Relaxed structures: Sc3In2Al

In Sc3In2Al, a fraction x of the Al atoms was replaced by Ga. Every composition used one cell of 12 atoms with 2 of these sites, and the atoms and the lattice relaxed.

Sc3In2Al (P4/mmm), relaxed in vdW-DF-cx (VASP):
{"group": "P4/mmm", "cell": {"a": 3.141, "c": 12.632}, "sites": [["Al", "1d", 0.5, 0.5, 0.5], ["In", "2h", 0.5, 0.5, 0.1709], ["Sc", "1a", 0, 0, 0], ["Sc", "2g", 0, 0, 0.3449]]}

Sc3In2Al (P4/mmm), relaxed in rMS-RPBEl (VASP):
{"group": "P4/mmm", "cell": {"a": 3.193, "c": 12.767}, "sites": [["Al", "1d", 0.5, 0.5, 0.5], ["In", "2h", 0.5, 0.5, 0.1703], ["Sc", "1a", 0, 0, 0], ["Sc", "2g", 0, 0, 0.3446]]}

Sc6In4AlGa (I4/mmm), relaxed in PBEsol (our DFT code):
{"group": "I4/mmm", "cell": {"a": 4.43, "c": 25.085}, "sites": [["Al", "2a", 0, 0, 0], ["Ga", "2b", 0, 0, 0.5], ["In", "4e", 0, 0, 0.164], ["In", "4e", 0, 0, 0.3362], ["Sc", "4d", 0, 0.5, 0.25], ["Sc", "8g", 0, 0.5, 0.076]]}

Sc6In4AlGa (I4/mmm), relaxed in vdW-DF-cx (VASP):
{"group": "I4/mmm", "cell": {"a": 4.439, "c": 25.099}, "sites": [["Al", "2a", 0, 0, 0], ["Ga", "2b", 0, 0, 0.5], ["In", "4e", 0, 0, 0.164], ["In", "4e", 0, 0, 0.3362], ["Sc", "4d", 0, 0.5, 0.25], ["Sc", "8g", 0, 0.5, 0.0761]]}

Sc6In4AlGa (I4/mmm), relaxed in rMS-RPBEl (VASP):
{"group": "I4/mmm", "cell": {"a": 4.515, "c": 25.408}, "sites": [["Al", "2a", 0, 0, 0], ["Ga", "2b", 0, 0, 0.5], ["In", "4e", 0, 0, 0.1639], ["In", "4e", 0, 0, 0.3365], ["Sc", "4d", 0, 0.5, 0.25], ["Sc", "8g", 0, 0.5, 0.0756]]}

Sc6In4AlGa (I4/mmm), relaxed in HSE06 (our DFT code):
{"group": "I4/mmm", "cell": {"a": 4.48, "c": 25.372}, "sites": [["Al", "2a", 0, 0, 0], ["Ga", "2b", 0, 0, 0.5], ["In", "4e", 0, 0, 0.1641], ["In", "4e", 0, 0, 0.3361], ["Sc", "4d", 0, 0.5, 0.25], ["Sc", "8g", 0, 0.5, 0.0757]]}

Sc3In2Ga (P4/mmm), relaxed in r2SCAN (our DFT code):
{"group": "P4/mmm", "cell": {"a": 3.166, "c": 12.57}, "sites": [["Ga", "1d", 0.5, 0.5, 0.5], ["In", "2h", 0.5, 0.5, 0.1736], ["Sc", "1a", 0, 0, 0], ["Sc", "2g", 0, 0, 0.3516]]}

Sc3In2Ga (P4/mmm), relaxed in PBEsol (our DFT code):
{"group": "P4/mmm", "cell": {"a": 3.136, "c": 12.437}, "sites": [["Ga", "1d", 0.5, 0.5, 0.5], ["In", "2h", 0.5, 0.5, 0.1736], ["Sc", "1a", 0, 0, 0], ["Sc", "2g", 0, 0, 0.3511]]}
